Monoclinic PdAu6In2 from first principles

The starting structure is a calculated one from the Alexandria database (agm003484575).

Our DFT code relaxed the cell in r2SCAN, with our DFT code's soft PAW datasets, plane waves to 500 eV, Gaussian smearing of 0.1 eV. A copy was also relaxed with PBEsol (our DFT code) and the machine-learned potential SevenNet-l3i5.

Computing times, on virtual CPUs of a shared AMD EPYC server
Method | k-points | One run
r2SCAN (our DFT code) | 8×8×4 | 2 min on 1 CPU
r2SCAN (VASP) | 8×8×4 | not given
PBEsol (our DFT code) | 8×8×4 | 78 s on 1 CPU
r2SCAN+SOC (our DFT code) | 8×8×4 | 76 s on 4 CPUs
HSE06 (our DFT code) | 8×8×4 | 62 s on 8 CPUs
HSEsol (our DFT code) | 8×8×4 | 64 s on 8 CPUs
SevenNet-l3i5 | n/a | under 1 s on 1 CPU
One run is the wall time to compute the 9-atom cell from scratch, at fixed geometry with those k-points, plus any analysis of its bands, orbitals and charges, which differs between methods.

The density of states is a broadened average over interpolated bands, and can be 20% or more from the value at the Fermi level itself.

The crystal is monoclinic (C2/m). Its primitive cell in JSON:
{"lattice_angstrom": [[4.8296, -2.0794, 0.0171], [4.8296, 2.0794, 0.0171], [-3.2867, 0.0, 8.0061]], "species": ["Pd", "In", "In", "Au", "Au", "Au", "Au", "Au", "Au"], "fractional": [[0.0, 0.0, 0.0], [0.3403, 0.3403, 0.7838], [0.6597, 0.6597, 0.2162], [0.0054, 0.0054, 0.6688], [0.9946, 0.9946, 0.3312], [0.332, 0.332, 0.1087], [0.668, 0.668, 0.8913], [0.3313, 0.3313, 0.446], [0.6687, 0.6687, 0.554]]}

At 0 K, PBEsol finds no imaginary vibration at the zone centre.

Formation energy (eV/atom): r2SCAN gives −0.200, PBEsol gives −0.191, SevenNet-l3i5 gives −0.193
Volume per atom (Å³): r2SCAN gives 17.89, PBEsol gives 17.43, SevenNet-l3i5 gives 18.59
Bulk modulus (GPa): PBEsol gives 150, SevenNet-l3i5 gives 115
Density of states at E_F (states/eV per atom): r2SCAN gives 0.28, PBEsol gives 0.29

It has no band gap in r2SCAN. It has none in HSE06 or HSEsol either.